Monoclinic Mg3CdNiO5 from first principles

Mg3CdNiO5 was built from Mg4NiO5 (C2/m) by replacing 25% of the Mg by Cd in an ordered pattern.

Structure relaxed by r2SCAN in a DFT program. Also run on that structure: the hybrid HSE06. Relaxed separately: PBEsol.

Computing times, on virtual CPUs of a shared AMD EPYC server
Method | k-points | One run
r2SCAN | 12×12×12 | 5.3 min on 12 CPUs
PBEsol | 12×12×12 | 5.6 min on 4 CPUs
HSE06 | 6×6×6 | 1.7 min on 6 CPUs
PBEsol+DMFT (w2dynamics) | 12×12×12 | not given
One run is the wall time to compute the 10-atom cell from scratch, at fixed geometry with those k-points, plus any analysis of its bands, orbitals and charges, which differs between methods. DMFT's k-points and times are for primitive cells, which can have fewer atoms, and one run covers its bands and all the iterations of its loop.

Bulk Mg3CdNiO5 was computed with parallel spins. At its relaxed geometry under PBEsol, the lower of two antiparallel starts ends within 15 meV per magnetic atom, so the true order is left open.

The crystal is monoclinic (Cm). Its primitive cell in POSCAR format:
Mg3CdNiO5
1.0
0 -3.0374 0
-5.0541 1.5187 0.0164
-1.3616 1.5187 -6.5378
O Cd Mg Ni
5 1 3 1
Direct
0.0063 0.4995 0.5131
0.8004 0.9005 0.7003
0.1916 0.0649 0.3183
0.5945 0.3044 0.8845
0.4098 0.7344 0.0852
0.7966 0.3938 0.1994
0.2036 0.6096 0.7975
0.5983 0.7934 0.4031
0.3999 0.1935 0.6063
0.9991 0.0061 0.9921

At 0 K, r2SCAN finds no imaginary vibration at the zone centre. Its r2SCAN energy of mixing from Mg4NiO5 and Cd4NiO5 in the C2/m structure is +47 meV/atom.

Property | Method and value
Band gap (eV) | r2SCAN gives 2.38, HSE06 gives 3.63, PBEsol gives 1.14
Formation energy (eV/atom) | r2SCAN gives −2.209, PBEsol gives −1.943
Spin moment per atom (μB) | r2SCAN gives 0.20, HSE06 gives 0.20, PBEsol gives 0.20
Volume per atom (Å³) | r2SCAN gives 10.04, PBEsol gives 10.01

In r2SCAN the valence edge is mainly O p and Ni d. Dynamical mean-field theory (PBEsol+DMFT in w2dynamics; U = 8.9 eV and J = 0.93 eV on Ni d; a static U of 8 eV on O p) describes the paramagnet at 600 K. Such results depend on U and J, and a gap is typically 0.6 eV off. The paramagnet is an insulator, whose gap is set by a wide band with few states. It has a gap of about 4.0 eV and unscreened d moments of up to 1.9 μB.